Mg4Sb2S (I4/mmm)

Mg4Sb2S was modelled from Ca4Sb2S (I4/mmm) by replacing Ca by Mg.

Method
We optimised the atoms and lattice with plane-wave r2SCAN in our DFT code, keeping the symmetry. For comparison we relaxed it with PBEsol (VASP), r2SCAN+SOC (our DFT code) and the machine-learned potential PET-MAD-S 1.6.

Computing times, on virtual CPUs of a shared AMD EPYC server
Method | k-points | One run
r2SCAN (our DFT code) | 8×8×8 | 50 s on 1 CPU
r2SCAN (VASP) | 8×8×8 | not given
PBEsol (VASP) | 8×8×8 | not given
r2SCAN+SOC (our DFT code) | 8×8×8 | 71 s on 2 CPUs
HSE06 (our DFT code) | 8×8×8 | 47 s on 8 CPUs
PET-MAD-S 1.6 | n/a | under 1 s on 1 CPU
One run is the wall time to compute the 7-atom cell from scratch, at fixed geometry with those k-points, plus any analysis of its bands, orbitals and charges, which differs between methods.

A machine-learned potential finds that this structure, once disturbed, distorts and gains at least 89 meV per atom. The formation energy's elemental references include the S8 molecule.

Properties
Property | Method and value
Band gap (eV) | r2SCAN gives 0.50, PBEsol gives 0.02, r2SCAN+SOC gives 0.41
Formation energy (eV/atom) | r2SCAN gives −0.640, PBEsol gives −0.525, r2SCAN+SOC gives −0.639, PET-MAD-S 1.6 gives −0.639
Volume per atom (Å³) | r2SCAN gives 23.82, PBEsol gives 23.61, r2SCAN+SOC gives 23.82, PET-MAD-S 1.6 gives 24.01
Harmonic-mean electron mass (m_e) | r2SCAN gives 0.185, r2SCAN+SOC gives 0.184
Harmonic-mean hole mass (m_e) | r2SCAN gives 0.32, r2SCAN+SOC gives 0.23

In r2SCAN the gap is indirect; the valence edge is mainly Sb p; the conduction edge is mainly Mg s. LDA in our DFT code has no result, as its electronic state failed the program's own checks.

Stability
At 0 K, PET-MAD-S 1.6 finds it unstable, with imaginary vibration at the zone centre (down to 134i cm⁻¹).

Structure
The crystal is tetragonal (I4/mmm). Its primitive cell in extended XYZ format, in Å:
7
Lattice="0 -4.7627 0 -4.7627 0 0 2.3813 -2.3813 -7.3496" pbc="T T T"
S 0 0 0
Mg 0 -2.381 0
Mg -2.381 0 0
Mg -2.381 -2.381 -4.78
Mg 0 -4.763 -2.57
Sb -2.381 -2.381 -2.019
Sb 0 -4.763 -5.33